Relaxed structures: InGa5Te5Se

Sheets with different numbers of layers were taken from layered InGa5Te5Se, stacked as in the bulk. Each sheet stands free in vacuum, and its atoms and in-plane lattice relaxed.

A sheet of InGa5Te5Se (Cm), 1 layer, relaxed in PBE+D3(BJ) (GPAW):
12
Lattice="11.8991 -0.0153 0 -0.6935 4.0182 0 0 0 18.449" pbc="T T F"
Te 4.986 2.93 6.449
Te 1.678 0.29 7.315
Te 8.837 1.525 7.452
Ga 4.263 0.736 7.801
Ga 6.948 3.268 8.232
Ga 0.805 2.208 8.998
Ga 10.382 1.792 9.642
In 4.294 0.741 10.397
Ga 6.932 3.265 10.702
Te 2.217 2.452 11.278
Te 9.488 3.706 11.305
Se 6.405 1.105 11.942

A sheet of InGa5Te5Se (Cm), 2 layers, relaxed in PBE+D3(BJ) (GPAW):
24
Lattice="11.9432 -0.0109 0 -0.6946 4.0245 0 0 0 25.7819" pbc="T T F"
Te 5.016 2.938 6.407
Te 1.681 0.29 7.282
Te 8.853 1.528 7.454
Ga 4.278 0.738 7.742
Ga 6.956 3.273 8.224
Ga 0.807 2.211 8.965
Ga 10.422 1.799 9.628
In 4.346 0.75 10.333
Ga 6.934 3.269 10.699
Te 2.278 2.465 11.205
Te 9.496 3.711 11.283
Se 6.405 1.105 11.936
Te 0.916 0.158 13.867
Te 8.887 1.534 14.686
Te 4.119 2.783 14.771
Ga 11.459 1.978 15.215
Ga 2.933 0.506 15.572
Ga 7.994 3.452 16.359
Ga 5.663 3.05 16.971
In 11.474 1.98 17.804
Ga 2.911 0.502 18.039
Te 5.47 0.944 18.635
Te 9.385 3.692 18.659
Se 1.689 2.364 19.282
